Relaxed structures: RuSi

In RuSi, every Si atom was replaced by V or Ge. Each began in the structure of RuSi, and the atoms and the lattice relaxed within its symmetry.

RuV (Pm-3m), relaxed in PBE (Quantum ESPRESSO):
{"group": "Pm-3m", "cell": {"a": 3.003}, "sites": [["Ru", "1a", 0, 0, 0], ["V", "1b", 0.5, 0.5, 0.5]]}

RuGe (Pm-3m), relaxed in PBE (Quantum ESPRESSO):
{"group": "Pm-3m", "cell": {"a": 3.034}, "sites": [["Ge", "1b", 0.5, 0.5, 0.5], ["Ru", "1a", 0, 0, 0]]}

RuGe (Pm-3m), held on the lattice of RuSi, relaxed in PBE (Quantum ESPRESSO):
{"group": "Pm-3m", "cell": {"a": 2.935}, "sites": [["Ge", "1b", 0.5, 0.5, 0.5], ["Ru", "1a", 0, 0, 0]]}
